Relaxed structures: Sr2ZnPAs

Films of Sr2ZnPAs with (110) faces were cut to different thicknesses. Each has the bulk's composition, and bare surfaces. Indices refer to the conventional cell of the ordered crystal (Cmc21). The in-plane lattice was held at the bulk's, and all atoms relaxed.

Sr2ZnPAs (Cmc21), relaxed in HSE06:
{"group": "Cmc2_1", "cell": {"a": 4.264, "b": 16.218, "c": 7.621}, "sites": [["As", "4a", 0, 0.4363, 0.2015], ["P", "4a", 0, 0.1648, 0.2747], ["Sr", "4a", 0, 0.0358, 0.9991], ["Sr", "4a", 0, 0.2098, 0.6561], ["Zn", "4a", 0, 0.4054, 0.8497]]}

Sr2ZnPAs (Cmc21), relaxed in r2SCAN+D3(BJ)-ATM:
{"group": "Cmc2_1", "cell": {"a": 4.239, "b": 16.131, "c": 7.56}, "sites": [["As", "4a", 0, 0.4357, 0.2012], ["P", "4a", 0, 0.1643, 0.2745], ["Sr", "4a", 0, 0.0353, 0.9976], ["Sr", "4a", 0, 0.2102, 0.658], ["Zn", "4a", 0, 0.4052, 0.8498]]}

The (110) surface of Sr2ZnPAs (Cmc21), 4.1 Å film, relaxed in HSE06:
10
Lattice="7.6215 0 0 0 8.3848 0 0 0 16.7858" pbc="T T F"
Sr 3.891 8.077 6.542
P 5.819 6.028 6.885
Sr 0.787 5.024 7.737
Zn 6.809 7.932 7.787
As 5.414 1.619 8.293
As 1.603 7.858 8.492
Zn 2.998 1.546 8.998
Sr 4.598 4.453 9.049
P 2.008 3.45 9.901
Sr 0.08 1.4 10.244

The (110) surface of Sr2ZnPAs (Cmc21), 4.1 Å film, relaxed in PBEsol:
10
Lattice="7.529 0 0 0 8.2579 0 0 0 16.7858" pbc="T T F"
Sr 3.839 7.977 6.544
P 5.74 5.926 6.888
Sr 0.793 4.921 7.7
Zn 6.717 7.797 7.812
As 5.355 1.611 8.287
As 1.59 7.723 8.499
Zn 2.953 1.538 8.974
Sr 4.557 4.413 9.086
P 1.976 3.408 9.898
Sr 0.074 1.358 10.242

The (110) surface of Sr2ZnPAs (Cmc21), 4.1 Å film, relaxed in r2SCAN:
10
Lattice="7.6102 0 0 0 8.3828 0 0 0 16.7858" pbc="T T F"
Sr 3.887 8.091 6.53
P 5.81 6.027 6.901
Sr 0.817 5.037 7.707
Zn 6.779 7.918 7.812
As 5.393 1.595 8.326
As 1.587 7.88 8.46
Zn 2.974 1.558 8.974
Sr 4.622 4.438 9.078
P 2.005 3.448 9.885
Sr 0.082 1.384 10.256

The (110) surface of Sr2ZnPAs (Cmc21), 4.1 Å film, relaxed in r2SCAN+D3(BJ)-ATM:
10
Lattice="7.5608 0 0 0 8.3384 0 0 0 16.7858" pbc="T T F"
Sr 3.853 8.065 6.516
P 5.766 5.996 6.882
Sr 0.806 4.977 7.694
Zn 6.743 7.876 7.804
As 5.371 1.611 8.305
As 1.59 7.814 8.48
Zn 2.963 1.549 8.981
Sr 4.586 4.448 9.091
P 1.986 3.429 9.904
Sr 0.073 1.36 10.27

The (110) surface of Sr2ZnPAs (Cmc21), 8.2 Å film, relaxed in HSE06:
20
Lattice="7.6215 0 0 0 8.3848 0 0 0 20.8624" pbc="T T F"
Sr 3.951 0.136 6.206
P 5.814 6.443 6.64
Sr 0.894 5.654 7.3
Zn 6.716 8.343 7.659
As 1.582 0.117 8.101
As 5.32 1.991 8.136
Zn 2.816 2.262 8.36
Sr 4.864 4.894 9.036
P 1.996 4.071 9.501
Sr 0.055 1.922 10.238
Sr 3.866 0.263 10.625
P 5.806 6.499 11.361
Sr 1.053 5.676 11.827
Zn 6.627 8.309 12.502
As 1.509 0.195 12.726
As 5.392 2.069 12.761
Zn 2.905 2.228 13.203
Sr 4.705 4.917 13.563
P 2.003 4.128 14.223
Sr 0.14 2.05 14.656

The (110) surface of Sr2ZnPAs (Cmc21), 8.2 Å film, relaxed in PBEsol:
20
Lattice="7.529 0 0 0 8.2579 0 0 0 20.8624" pbc="T T F"
Sr 3.891 0.023 6.266
P 5.733 6.211 6.72
Sr 0.902 5.434 7.33
Zn 6.603 8.076 7.771
As 5.269 1.903 8.109
As 1.555 8.253 8.181
Zn 2.781 2.147 8.35
Sr 4.821 4.741 9.135
P 1.995 3.907 9.555
Sr 0.044 1.817 10.224
Sr 3.808 0.335 10.639
P 5.759 6.504 11.307
Sr 1.057 5.67 11.727
Zn 6.546 0.006 12.513
As 5.319 2.158 12.682
As 1.504 0.25 12.754
Zn 2.839 2.335 13.092
Sr 4.667 4.977 13.533
P 1.968 4.2 14.143
Sr 0.127 2.13 14.596

The (110) surface of Sr2ZnPAs (Cmc21), 8.2 Å film, relaxed in r2SCAN:
20
Lattice="7.6102 0 0 0 8.3828 0 0 0 20.8624" pbc="T T F"
Sr 3.941 0.169 6.196
P 5.803 6.462 6.652
Sr 0.908 5.664 7.294
Zn 6.697 8.346 7.669
As 1.567 0.136 8.09
As 5.312 1.991 8.147
Zn 2.813 2.26 8.373
Sr 4.867 4.889 9.038
P 1.997 4.062 9.5
Sr 0.051 1.913 10.244
Sr 3.857 0.272 10.619
P 5.802 6.506 11.363
Sr 1.062 5.679 11.824
Zn 6.618 8.308 12.489
As 1.507 0.195 12.716
As 5.372 2.049 12.772
Zn 2.892 2.222 13.194
Sr 4.713 4.904 13.569
P 1.998 4.106 14.21
Sr 0.136 2.016 14.667

The (110) surface of Sr2ZnPAs (Cmc21), 8.2 Å film, relaxed in r2SCAN+D3(BJ)-ATM:
20
Lattice="7.5608 0 0 0 8.3384 0 0 0 20.8624" pbc="T T F"
Sr 3.909 0.129 6.201
P 5.758 6.375 6.665
Sr 0.913 5.576 7.286
Zn 6.648 8.251 7.697
As 1.56 0.083 8.125
As 5.285 1.961 8.13
Zn 2.792 2.221 8.366
Sr 4.843 4.838 9.07
P 1.986 4.009 9.514
Sr 0.043 1.882 10.243
Sr 3.824 0.292 10.62
P 5.766 6.503 11.348
Sr 1.063 5.674 11.792
Zn 6.573 8.291 12.496
As 1.504 0.212 12.733
As 5.34 2.091 12.737
Zn 2.867 2.262 13.165
Sr 4.693 4.936 13.577
P 1.978 4.137 14.198
Sr 0.128 2.044 14.661

The (110) surface of Sr2ZnPAs (Cmc21), 12.2 Å film, relaxed in HSE06:
30
Lattice="7.6215 0 0 0 8.3848 0 0 0 24.939" pbc="T T F"
Sr 3.999 7.942 6.412
P 5.788 5.853 7.023
Sr 0.927 5.235 7.39
As 5.278 1.63 8.031
As 1.563 8.057 8.349
Zn 2.807 1.903 8.356
Zn 6.439 7.61 8.452
Sr 4.959 4.448 9.491
P 2.023 3.703 9.715
Sr 7.573 1.613 10.199
Sr 3.895 0.408 10.68
P 6.014 6.91 11.119
Sr 1.23 6.203 11.311
Zn 2.694 3.124 12.063
As 5.348 2.622 12.224
As 1.537 0.657 12.715
Zn 6.505 0.155 12.876
Sr 5.04 5.46 13.628
P 2.204 4.754 13.82
Sr 0.084 2.871 14.259
Sr 3.762 1.665 14.74
P 5.834 7.961 15.224
Sr 1.148 7.215 15.448
Zn 2.629 4.053 16.487
Zn 6.617 1.375 16.583
As 5.374 3.607 16.59
As 1.468 1.648 16.908
Sr 4.738 6.429 17.549
P 1.978 5.811 17.915
Sr 0.188 3.722 18.527

The (110) surface of Sr2ZnPAs (Cmc21), 12.2 Å film, relaxed in PBEsol:
30
Lattice="7.529 0 0 0 8.2579 0 0 0 24.939" pbc="T T F"
Sr 3.944 7.821 6.477
P 5.718 5.746 7.091
Sr 0.933 5.115 7.443
As 5.227 1.606 8.079
Zn 2.771 1.87 8.397
As 1.538 7.918 8.404
Zn 6.344 7.457 8.556
Sr 4.898 4.377 9.542
P 2.008 3.634 9.769
Sr 7.479 1.583 10.22
Sr 3.833 0.405 10.696
P 5.95 6.808 11.117
Sr 1.229 6.096 11.324
Zn 2.65 3.058 12.081
As 5.281 2.586 12.225
As 1.516 0.643 12.714
Zn 6.415 0.171 12.858
Sr 4.994 5.391 13.615
P 2.186 4.679 13.822
Sr 0.069 2.824 14.243
Sr 3.714 1.646 14.718
P 5.773 7.853 15.169
Sr 1.134 7.11 15.397
Zn 2.58 4.03 16.383
Zn 6.536 1.359 16.542
As 5.302 3.569 16.535
As 1.462 1.623 16.86
Sr 4.697 6.372 17.496
P 1.953 5.741 17.848
Sr 0.179 3.666 18.462

The (110) surface of Sr2ZnPAs (Cmc21), 12.2 Å film, relaxed in r2SCAN:
30
Lattice="7.6102 0 0 0 8.3828 0 0 0 24.939" pbc="T T F"
Sr 3.989 7.963 6.409
P 5.784 5.868 7.035
Sr 0.943 5.226 7.392
As 5.265 1.635 8.044
Zn 2.803 1.902 8.374
As 1.558 8.062 8.351
Zn 6.423 7.603 8.468
Sr 4.958 4.446 9.5
P 2.027 3.689 9.732
Sr 7.555 1.606 10.202
Sr 3.878 0.42 10.687
P 6.003 6.917 11.12
Sr 1.235 6.202 11.306
Zn 2.694 3.132 12.068
As 5.334 2.628 12.224
As 1.529 0.65 12.715
Zn 6.499 0.145 12.871
Sr 5.04 5.459 13.633
P 2.198 4.744 13.819
Sr 0.072 2.858 14.252
Sr 3.75 1.671 14.737
P 5.832 7.972 15.207
Sr 1.152 7.214 15.439
Zn 2.618 4.057 16.471
Zn 6.608 1.376 16.565
As 5.363 3.599 16.588
As 1.46 1.643 16.894
Sr 4.748 6.435 17.547
P 1.979 5.792 17.904
Sr 0.184 3.698 18.53

The (110) surface of Sr2ZnPAs (Cmc21), 12.2 Å film, relaxed in r2SCAN+D3(BJ)-ATM:
30
Lattice="7.5608 0 0 0 8.3384 0 0 0 24.939" pbc="T T F"
Sr 3.958 7.923 6.408
P 5.736 5.825 7.044
Sr 0.943 5.178 7.397
As 5.241 1.632 8.046
Zn 2.784 1.896 8.377
As 1.547 8.013 8.362
Zn 6.383 7.563 8.469
Sr 4.933 4.426 9.518
P 2.011 3.671 9.744
Sr 7.504 1.596 10.209
Sr 3.847 0.416 10.683
P 5.962 6.877 11.122
Sr 1.235 6.167 11.31
Zn 2.67 3.107 12.073
As 5.302 2.613 12.223
As 1.522 0.648 12.716
Zn 6.45 0.153 12.866
Sr 5.015 5.431 13.629
P 2.182 4.722 13.817
Sr 0.066 2.844 14.256
Sr 3.723 1.665 14.73
P 5.792 7.928 15.195
Sr 1.152 7.173 15.421
Zn 2.603 4.036 16.47
Zn 6.564 1.365 16.562
As 5.327 3.586 16.577
As 1.46 1.629 16.893
Sr 4.723 6.421 17.542
P 1.956 5.774 17.895
Sr 0.177 3.676 18.531

The (110) surface of Sr2ZnPAs (Cmc21), 16.3 Å film, relaxed in HSE06:
40
Lattice="7.6215 0 0 0 8.3848 0 0 0 29.0155" pbc="T T F"
Sr 3.985 7.95 6.379
P 5.777 5.862 6.995
Sr 0.914 5.237 7.372
As 5.271 1.645 7.99
Zn 2.798 1.915 8.334
As 1.55 8.069 8.316
Zn 6.439 7.63 8.403
Sr 4.951 4.457 9.47
P 2.013 3.709 9.709
Sr 7.561 1.616 10.185
Sr 3.901 0.409 10.636
P 6.009 6.912 11.092
Sr 1.211 6.206 11.279
Zn 2.68 3.093 12.056
As 5.339 2.636 12.176
As 1.56 0.651 12.677
Zn 6.509 0.12 12.864
Sr 5.037 5.475 13.634
P 2.119 4.763 13.8
Sr 0.011 2.743 14.338
Sr 3.822 1.628 14.677
P 5.93 7.993 15.216
Sr 1.226 7.281 15.382
Zn 2.698 4.252 16.152
As 5.37 3.721 16.339
As 1.528 1.736 16.839
Zn 6.49 1.278 16.96
Sr 5.022 6.55 17.737
P 2.199 5.845 17.924
Sr 0.091 3.962 18.379
Sr 3.75 2.755 18.83
P 5.824 0.663 19.306
Sr 1.14 8.3 19.545
Zn 2.628 5.126 20.613
Zn 6.609 2.457 20.682
As 5.361 4.687 20.7
As 1.46 2.727 21.025
Sr 4.724 7.519 21.643
P 1.967 6.894 22.02
Sr 0.174 4.806 22.637

The (110) surface of Sr2ZnPAs (Cmc21), 16.3 Å film, relaxed in PBEsol:
40
Lattice="7.529 0 0 0 8.2579 0 0 0 29.0155" pbc="T T F"
Sr 3.934 7.822 6.471
P 5.709 5.747 7.09
Sr 0.922 5.11 7.448
As 5.22 1.612 8.067
Zn 2.764 1.872 8.398
As 1.526 7.922 8.397
Zn 6.34 7.463 8.544
Sr 4.891 4.377 9.544
P 2 3.631 9.785
Sr 7.468 1.578 10.232
Sr 3.837 0.405 10.681
P 5.943 6.807 11.116
Sr 1.211 6.095 11.312
Zn 2.636 3.032 12.096
As 5.275 2.595 12.207
As 1.534 0.629 12.706
Zn 6.423 0.135 12.876
Sr 4.981 5.407 13.642
P 2.101 4.687 13.815
Sr 0.003 2.705 14.338
Sr 3.767 1.6 14.677
P 5.866 7.876 15.201
Sr 1.216 7.156 15.374
Zn 2.658 4.17 16.14
As 5.299 3.676 16.31
As 1.511 1.711 16.809
Zn 6.4 1.273 16.92
Sr 4.976 6.469 17.703
P 2.178 5.757 17.899
Sr 0.073 3.9 18.335
Sr 3.703 2.727 18.783
P 5.764 0.674 19.231
Sr 1.126 8.186 19.471
Zn 2.576 5.1 20.471
Zn 6.528 2.434 20.618
As 5.29 4.642 20.619
As 1.456 2.694 20.949
Sr 4.686 7.453 21.568
P 1.945 6.816 21.926
Sr 0.169 4.742 22.544

The (110) surface of Sr2ZnPAs (Cmc21), 16.3 Å film, relaxed in r2SCAN:
40
Lattice="7.6102 0 0 0 8.3828 0 0 0 29.0155" pbc="T T F"
Sr 3.976 7.971 6.38
P 5.773 5.877 7.012
Sr 0.929 5.227 7.379
As 5.258 1.65 8.008
As 1.546 8.074 8.322
Zn 2.795 1.912 8.356
Zn 6.424 7.626 8.42
Sr 4.95 4.455 9.484
P 2.017 3.693 9.73
Sr 7.542 1.608 10.196
Sr 3.886 0.422 10.647
P 6 6.921 11.1
Sr 1.219 6.203 11.282
Zn 2.678 3.099 12.064
As 5.325 2.644 12.18
As 1.552 0.645 12.682
Zn 6.503 0.11 12.87
Sr 5.035 5.476 13.64
P 2.115 4.75 13.806
Sr 7.609 2.732 14.338
Sr 3.804 1.638 14.678
P 5.92 8.003 15.21
Sr 1.229 7.277 15.375
Zn 2.698 4.261 16.146
As 5.358 3.725 16.333
As 1.519 1.726 16.836
Zn 6.483 1.271 16.951
Sr 5.024 6.55 17.733
P 2.195 5.833 17.915
Sr 0.081 3.949 18.368
Sr 3.737 2.763 18.82
P 5.822 0.677 19.286
Sr 1.145 8.299 19.532
Zn 2.619 5.128 20.595
Zn 6.6 2.459 20.659
As 5.351 4.679 20.694
As 1.453 2.721 21.007
Sr 4.735 7.526 21.637
P 1.968 6.876 22.004
Sr 0.171 4.782 22.636

The (110) surface of Sr2ZnPAs (Cmc21), 16.3 Å film, relaxed in r2SCAN+D3(BJ)-ATM:
40
Lattice="7.5608 0 0 0 8.3384 0 0 0 29.0155" pbc="T T F"
Sr 3.945 7.933 6.386
P 5.726 5.836 7.028
Sr 0.93 5.179 7.39
As 5.234 1.647 8.017
As 1.534 8.026 8.339
Zn 2.776 1.907 8.365
Zn 6.387 7.586 8.425
Sr 4.925 4.435 9.508
P 2.002 3.675 9.748
Sr 7.491 1.597 10.209
Sr 3.855 0.419 10.65
P 5.959 6.881 11.109
Sr 1.218 6.17 11.29
Zn 2.656 3.078 12.077
As 5.292 2.628 12.188
As 1.544 0.64 12.69
Zn 6.456 0.116 12.874
Sr 5.008 5.45 13.641
P 2.099 4.731 13.807
Sr 7.558 2.723 14.339
Sr 3.778 1.624 14.677
P 5.879 7.955 15.208
Sr 1.228 7.236 15.375
Zn 2.675 4.231 16.142
As 5.324 3.707 16.326
As 1.512 1.719 16.828
Zn 6.436 1.269 16.939
Sr 4.998 6.516 17.725
P 2.179 5.805 17.906
Sr 0.074 3.929 18.366
Sr 3.711 2.751 18.806
P 5.782 0.672 19.267
Sr 1.145 8.251 19.507
Zn 2.607 5.1 20.59
Zn 6.556 2.44 20.65
As 5.314 4.66 20.677
As 1.454 2.7 20.998
Sr 4.71 7.507 21.625
P 1.946 6.85 21.988
Sr 0.164 4.753 22.63
